Relaxed structures: Ba2La2ZnW2O12

In Ba2La2ZnW2O12, every Ba atom was replaced by Sr or Pb. Each began in the structure of Ba2La2ZnW2O12, and the atoms and the lattice relaxed within its symmetry.

Ba2La2ZnW2O12 (R-3), relaxed in PBEsol (VASP):
{"group": "R-3", "cell": {"a": 5.677, "c": 27.18}, "sites": [["Ba", "6c", 0, 0, 0.1341], ["La", "6c", 0, 0, 0.2924], ["O", "18f", 0.0054, 0.4608, 0.118], ["O", "18f", 0.0288, 0.4438, 0.2953], ["W", "6c", 0, 0, 0.4184], ["Zn", "3a", 0, 0, 0]]}

Ba2La2ZnW2O12 (R-3), relaxed in r2SCAN (VASP):
{"group": "R-3", "cell": {"a": 5.706, "c": 27.464}, "sites": [["Ba", "6c", 0, 0, 0.1341], ["La", "6c", 0, 0, 0.2927], ["O", "18f", 0.0074, 0.4643, 0.1175], ["O", "18f", 0.0284, 0.4462, 0.2951], ["W", "6c", 0, 0, 0.4182], ["Zn", "3a", 0, 0, 0]]}

Sr2La2ZnW2O12 (R-3), relaxed in PBEsol (VASP):
{"group": "R-3", "cell": {"a": 5.624, "c": 26.518}, "sites": [["La", "6c", 0, 0, 0.2913], ["O", "18f", 0.0037, 0.4382, 0.1207], ["O", "18f", 0.0278, 0.4416, 0.2938], ["Sr", "6c", 0, 0, 0.1374], ["W", "6c", 0, 0, 0.421], ["Zn", "3a", 0, 0, 0]]}

Sr2La2ZnW2O12 (R-3), relaxed in r2SCAN (VASP):
{"group": "R-3", "cell": {"a": 5.646, "c": 26.732}, "sites": [["La", "6c", 0, 0, 0.2914], ["O", "18f", 0.0053, 0.4414, 0.1206], ["O", "18f", 0.0269, 0.4435, 0.2934], ["Sr", "6c", 0, 0, 0.1372], ["W", "6c", 0, 0, 0.4211], ["Zn", "3a", 0, 0, 0]]}

Pb2La2ZnW2O12 (R-3), relaxed in r2SCAN (VASP):
{"group": "R-3", "cell": {"a": 5.67, "c": 26.911}, "sites": [["La", "6c", 0, 0, 0.2912], ["O", "18f", 0.006, 0.4424, 0.1194], ["O", "18f", 0.0312, 0.4441, 0.2947], ["Pb", "6c", 0, 0, 0.143], ["W", "6c", 0, 0, 0.419], ["Zn", "3a", 0, 0, 0]]}

Sr2La2ZnW2O12 (R-3), held on the lattice of Ba2La2ZnW2O12, relaxed in HSE06 (VASP):
{"group": "R-3", "cell": {"a": 5.699, "c": 27.517}, "sites": [["La", "6c", 0, 0, 0.2933], ["O", "18f", 0.0135, 0.4358, 0.118], ["O", "18f", 0.0333, 0.4405, 0.2945], ["Sr", "6c", 0, 0, 0.1403], ["W", "6c", 0, 0, 0.419], ["Zn", "3a", 0, 0, 0]]}

Sr2La2ZnW2O12 (R-3), held on the lattice of Ba2La2ZnW2O12, relaxed in PBEsol (VASP):
{"group": "R-3", "cell": {"a": 5.677, "c": 27.18}, "sites": [["La", "6c", 0, 0, 0.2923], ["O", "18f", 0.0087, 0.5737, 0.119], ["O", "18f", 0.0311, 0.5912, 0.2946], ["Sr", "6c", 0, 0, 0.1399], ["W", "6c", 0, 0, 0.4194], ["Zn", "3a", 0, 0, 0]]}

Sr2La2ZnW2O12 (R-3), held on the lattice of Ba2La2ZnW2O12, relaxed in r2SCAN (VASP):
{"group": "R-3", "cell": {"a": 5.706, "c": 27.466}, "sites": [["La", "6c", 0, 0, 0.2925], ["O", "18f", 0.0106, 0.5726, 0.1187], ["O", "18f", 0.0305, 0.589, 0.2942], ["Sr", "6c", 0, 0, 0.1396], ["W", "6c", 0, 0, 0.4195], ["Zn", "3a", 0, 0, 0]]}
